Relaxed structures: In3AlAs4

The Al and In atoms of In3AlAs4 were arranged in different patterns on the sites that they share. All patterns used one cell of 16 atoms with 8 of these sites, and the atoms and the lattice relaxed.

In3AlAs4 (P1), Cm order with 42% unlike pairs, relaxed in r2SCAN (VASP):
16
Lattice="1.2205 -2.1193 6.923 -7.3472 4.2379 0.0041 -7.347 -4.2376 0.0046" pbc="T T T"
As -7.347 -4.237 0.04
As -7.347 0 0.039
In -12.206 0.001 0.845
In -4.859 0 0.84
In -8.607 -2.118 0.911
In -8.607 2.119 0.911
As -12.133 -0.001 3.486
As -4.786 -0.001 3.481
As -8.691 -2.119 3.558
As -1.343 -2.119 3.554
In -6.13 -2.12 4.328
Al -9.802 0 4.327
Al -2.455 0 4.323
In -6.13 2.118 4.328
As -9.794 0 6.783
As -2.447 0 6.779

In3AlAs4 (P1), Cm order with 42% unlike pairs, relaxed in LDA (VASP):
16
Lattice="1.21 -2.0985 6.8486 -7.2665 4.1962 0.001 -7.2663 -4.196 0.0015" pbc="T T T"
As -7.269 -4.196 0.033
As -7.269 0 0.033
In -12.076 0 0.834
In -4.81 0 0.833
In -8.512 -2.098 0.896
In -8.512 2.098 0.896
As -12.005 0 3.443
As -4.739 0 3.442
As -8.584 -2.098 3.512
As -1.317 -2.098 3.51
In -6.06 -2.098 4.277
Al -9.688 0 4.274
Al -2.422 0 4.273
In -6.06 2.098 4.277
As -9.686 -0.001 6.715
As -2.42 -0.001 6.714

In3AlAs4 (Cm), Cm order with 46% unlike pairs, relaxed in r2SCAN (VASP):
{"group": "Cm", "cell": {"a": 14.686, "b": 8.478, "c": 7.341, "beta": 109.49}, "sites": [["Al", "2a", 0.1891, 0, 0.1287], ["Al", "2a", 0.4352, 0, 0.6179], ["As", "2a", 0.0096, 0, 0.0124], ["As", "2a", 0.2499, 0.5, 0.5014], ["As", "2a", 0.2551, 0, 0.4862], ["As", "2a", 0.4948, 0, 0.9741], ["As", "4b", 0.2467, 0.2378, 0.0046], ["As", "4b", 0.497, 0.2384, 0.5038], ["In", "2a", 0.185, 0.5, 0.1193], ["In", "2a", 0.4396, 0.5, 0.6293], ["In", "4b", 0.1872, 0.2459, 0.624], ["In", "4b", 0.437, 0.2467, 0.1234]]}

In3AlAs4 (Cm), Cm order with 46% unlike pairs, relaxed in LDA (VASP):
{"group": "Cm", "cell": {"a": 14.534, "b": 8.391, "c": 7.264, "beta": 109.47}, "sites": [["Al", "2a", 0.1887, 0, 0.1282], ["Al", "2a", 0.4353, 0, 0.6185], ["As", "2a", 0.0087, 0, 0.0111], ["As", "2a", 0.2498, 0.5, 0.501], ["As", "2a", 0.2547, 0, 0.487], ["As", "2a", 0.4952, 0, 0.9761], ["As", "4b", 0.247, 0.2387, 0.0041], ["As", "4b", 0.4973, 0.2393, 0.5036], ["In", "2a", 0.1852, 0.5, 0.1196], ["In", "2a", 0.4394, 0.5, 0.6287], ["In", "4b", 0.1872, 0.246, 0.6241], ["In", "4b", 0.4371, 0.247, 0.1236]]}

In3AlAs4 (started in Amm2), relaxed in LDA (VASP):
{"group": "Pm", "cell": {"a": 7.268, "b": 4.197, "c": 7.269, "beta": 109.48}, "sites": [["Al", "1b", 0.6233, 0.5, 0.375], ["As", "1a", 0.5085, 0, 0.4899], ["As", "1a", 0.9989, 0, 0.9995], ["As", "1b", 0.5041, 0.5, 0.0148], ["As", "1b", 0.9835, 0.5, 0.4942], ["In", "1a", 0.125, 0, 0.376], ["In", "1a", 0.6224, 0, 0.8733], ["In", "1b", 0.1247, 0.5, 0.8735]]}

In3AlAs4 (Cc), relaxed in r2SCAN (VASP):
{"group": "Cc", "cell": {"a": 14.689, "b": 8.482, "c": 7.338, "beta": 109.44}, "sites": [["Al", "4a", 0.3123, 0.122, 0.6237], ["As", "4a", 0.1238, 0.3746, 0.9955], ["As", "4a", 0.1336, 0.1249, 0.5067], ["As", "4a", 0.3684, 0.1125, 0.9835], ["As", "4a", 0.373, 0.3637, 0.51], ["In", "4a", 0.0595, 0.3746, 0.6178], ["In", "4a", 0.0637, 0.1244, 0.1282], ["In", "4a", 0.3128, 0.371, 0.1251]]}

In3AlAs4 (Cc), relaxed in LDA (VASP):
{"group": "Cc", "cell": {"a": 14.537, "b": 8.393, "c": 7.265, "beta": 109.47}, "sites": [["Al", "4a", 0.3124, 0.1223, 0.6239], ["As", "4a", 0.1239, 0.3746, 0.9958], ["As", "4a", 0.133, 0.125, 0.5062], ["As", "4a", 0.3687, 0.1134, 0.9846], ["As", "4a", 0.3731, 0.3647, 0.5089], ["In", "4a", 0.0596, 0.3745, 0.6183], ["In", "4a", 0.0636, 0.1243, 0.1278], ["In", "4a", 0.3129, 0.3712, 0.1249]]}
